Computed properties of LiMn3S4F2 (P-3m1)

The starting structure is a calculated one, made by putting other elements into a structure from the Materials Project or the Crystallography Open Database and relaxing it with the learned potential PET-OMat.

r2SCAN+rVV10: meta-GGA DFT (our DFT code), gave the structure
HSE06: hybrid DFT (our DFT code), at the r2SCAN+rVV10 geometry
rVV10: plane-wave DFT (our DFT code), relaxed for itself

Computing times, on virtual CPUs of a shared Intel Xeon server
Method | k-points | One run
r2SCAN+rVV10 (our DFT code) | 10×10×2 | 97 s on 1 CPU
rVV10 (our DFT code) | 10×10×2 | 79 s on 1 CPU
MS-B86bl (VASP) | 10×10×2 | not given
r2SCAN (our DFT code) | 10×10×2 | 60 s on 1 CPU
HSE06 (our DFT code) | 10×10×2 | 85 s on 8 CPUs
PBEsol+DMFT (w2dynamics) | 12×12×2 | not given
One run is the wall time to compute the 10-atom cell from scratch, at fixed geometry with those k-points, plus any analysis of its bands, orbitals and charges, which differs between methods. DMFT's k-points and times are for primitive cells, which can have fewer atoms, and one run covers its bands and all the iterations of its loop.

The formation energy's elemental references include antiferromagnetic fcc Mn and the S8 molecule. HSE06 tends to make a metal's bands too wide and its moments too large, so a GGA is often nearer to measurement. Bulk LiMn3S4F2 was computed with parallel spins. At its relaxed geometry under rVV10, the lower of two antiparallel starts ends within 15 meV per magnetic atom, so the true order is left open. The k-mesh alone can make changes of about 3% in the density of states, so its trend here is hardly resolved.

Property | r2SCAN+rVV10 | HSE06 | rVV10
Formation energy (eV/atom) | −1.544 | n/a | −1.241
Spin moment per atom (μB) | 1.20 | 1.20 | 1.19
Volume per atom (Å³) | 15.81 | n/a | 16.10
Bulk modulus (GPa) | n/a | n/a | 47

It has no band gap in r2SCAN+rVV10, and the states at the Fermi level are mainly S p and Mn d. It has none in HSE06 either. Dynamical mean-field theory (PBEsol+DMFT in w2dynamics; U = 6.8 eV and J = 0.76 eV on Mn d; a static U of 12 eV on F p and 3 eV on S p) describes the paramagnet at 600 K. Such results depend on U and J, and some true Mott insulators stay metals. The paramagnet is a metal whose carriers scatter off the localised d electrons of Mn, so no mass enhancement is given. It has unscreened d moments of up to 4.6 μB.

At 0 K, r2SCAN+rVV10 finds no imaginary vibration at the zone centre.

data_LiMn3S4F2
_symmetry_space_group_name_H-M 'P-3m1'
_symmetry_Int_Tables_number 164
_cell_length_a 3.395
_cell_length_b 3.395
_cell_length_c 15.839
_cell_angle_alpha 90
_cell_angle_beta 90
_cell_angle_gamma 120
loop_
_atom_site_label
_atom_site_fract_x
_atom_site_fract_y
_atom_site_fract_z
Li1 0 0 0
F1 0.6667 0.3333 0.2563
S1 0.3333 0.6667 0.1056
S2 0.3333 0.6667 0.4185
Mn1 0 0 0.5
Mn2 0 0 0.1971